Orthorhombic MgPd6Ag5 from first principles

The starting structure is a calculated one from the Alexandria database (agm006096475).

Method
Structure relaxed by r2SCAN in our DFT code. Also run on that structure: the hybrid HSE06 (our DFT code). Relaxed separately: PBEsol (our DFT code) and the machine-learned potential PET-MAD-S 1.6.

Computing times, on virtual CPUs of a shared AMD EPYC server
Method | k-points | One run
r2SCAN (our DFT code) | 8×8×4 | 2.2 min on 1 CPU
r2SCAN (VASP) | 8×8×4 | not given
PBEsol (our DFT code) | 8×8×4 | 72 s on 1 CPU
MS0 (VASP) | 8×8×4 | not given
r2SCAN+D3(BJ)-ATM (our DFT code) | 8×8×4 | 62 s on 1 CPU
HSE06 (our DFT code) | 8×8×4 | 80 s on 12 CPUs
PET-MAD-S 1.6 | n/a | under 1 s on 1 CPU
One run is the wall time to compute the 12-atom cell from scratch, at fixed geometry with those k-points, plus any analysis of its bands, orbitals and charges, which differs between methods.

HSE06 tends to make a metal's bands too wide and its moments too large, so a GGA is often nearer to measurement. The density of states is a broadened average over interpolated bands, and can be 20% or more from the value at the Fermi level itself.

Structure
The crystal is orthorhombic (Cmmm). Its primitive cell in fractional coordinates:
a, b, c = 6.433, 6.433, 7.729 Å; α, β, γ = 90°, 90°, 143.27°
Mg 0 0 0
Pd 0.5 0.5 0.2432
Pd 0.5 0.5 0.7568
Pd 0.8347 0.1653 0.2476
Pd 0.1653 0.8347 0.7524
Pd 0.1653 0.8347 0.2476
Pd 0.8347 0.1653 0.7524
Ag 0 0 0.5
Ag 0.6679 0.3321 0
Ag 0.3321 0.6679 0
Ag 0.6659 0.3341 0.5
Ag 0.3341 0.6659 0.5

Properties
Property | r2SCAN | HSE06 | PBEsol | PET-MAD-S 1.6
Formation energy (eV/atom) | −0.192 | n/a | −0.167 | −0.172
Volume per atom (Å³) | 15.94 | n/a | 15.49 | 16.04
Bulk modulus (GPa) | n/a | n/a | 148 | 115
Density of states within 0.4 eV of E_F (states/eV per atom) | 0.40 | 0.28 | 0.49 | n/a
Highest phonon at Γ (cm⁻¹) | n/a | n/a | 253 | 238

It has no band gap in r2SCAN. It has none in HSE06 either. The force field EAM disagrees on the highest TO phonon at Γ, giving 321 cm⁻¹.

Stability
At 0 K, PBEsol finds no imaginary vibration at the zone centre.